Computed properties of NbIrZn (P-6m2)

The starting structure is a calculated one from the Alexandria database (agm001268829).

Method
We optimised the atoms and lattice with plane-wave r2SCAN in our DFT code, keeping the symmetry. For comparison we relaxed it with the hybrid HSE06 (our DFT code).

Computing times, on virtual CPUs of a shared AMD EPYC server
Method | k-points | One run
r2SCAN (our DFT code) | 10×10×13 | 46 s on 1 CPU
revTPSS (VASP) | 10×10×13 | not given
HISS (our DFT code) | 8×8×11 | 1.7 min on 2 CPUs
HSE06 (our DFT code) | 8×8×11 | 80 s on 2 CPUs
PBEsol+DMFT (w2dynamics) | 22×16×16 | not given
One run is the wall time to compute the 3-atom cell from scratch, at fixed geometry with those k-points, plus any analysis of its bands, orbitals and charges, which differs between methods. DMFT's k-points and times are for primitive cells, which can have fewer atoms, and one run covers its bands and all the iterations of its loop.

The plasma energy is the unscreened one, from the bands' slopes on the Fermi surface, which was sampled on a fine grid of its own, and not on the k-mesh. It is not the plasmon's energy, which is shifted by transitions between bands. Among metals that have been measured, Drude fits to optical data mostly come within 10% of such values for simple and noble metals. They are up to about 40% lower for transition metals and their compounds, and lower still for strongly correlated ones. The mean over directions is a root mean square. Spin-orbit coupling can matter with Ir: in tests on metals with 5d elements, it lowered the plasma energy by 5% typically and 17% at most. The product ρλ of resistivity and mean free path follows from the Fermi surface alone, which was sampled on a fine grid of its own, and not on the k-mesh. It assumes one mean free path λ for all electrons, and gives neither ρ nor λ by itself. The smaller it is, the less resistivity a thin film's or wire's surfaces add. As a guide to real films it is rough: among metals that have been measured, fits to resistivity against thickness match it for some, and are larger for most, at times tenfold. The mean over directions is a harmonic one, and can be far from the value in any one direction: here the values in the basal plane and along c differ by a factor of up to 1.6. Spin-orbit coupling can matter with Ir: in tests on W and Pt, it raised ρλ by 10 to 25%. HSE06 tends to make a metal's bands too wide and its moments too large, so a GGA is often nearer to measurement.

Structure
The crystal is hexagonal (P-6m2). Its primitive cell in POSCAR format:
NbIrZn
1.0
4.3316 0 0
-2.1658 3.7513 0
0 0 2.8047
Zn Nb Ir
1 1 1
Direct
0.6667 0.3333 0.5
0 0 0
0.3333 0.6667 0.5

Properties
Formation energy (eV/atom): r2SCAN gives −0.405, HSE06 gives −0.419
Volume per atom (Å³): r2SCAN gives 15.19, HSE06 gives 15.13
Drude plasma energy (mean over directions), in eV: r2SCAN gives 5.59
Resistivity times mean free path, ρλ (mean over directions), in 10⁻¹⁶ Ω m²: r2SCAN gives 9.2

It has no band gap in r2SCAN, and the states at the Fermi level are mainly Nb d and Ir d. It has none in HISS or HSE06 either. GAM in the program VASP disagrees on the formation energy, giving −0.220 eV/atom. Dynamical mean-field theory (PBEsol+DMFT in w2dynamics; U = 3 eV and J = 0.48 eV on Nb d) describes the paramagnet at 600 K. Such results depend on U and J. The paramagnet is a Fermi liquid. It has a mass enhancement of 1.1 and no large unscreened d moment.

Stability
At 0 K, r2SCAN finds no imaginary vibration at the zone centre, though PBEsol in our DFT code finds an imaginary vibration in a supercell of 240 atoms, which may only come from too few k-points.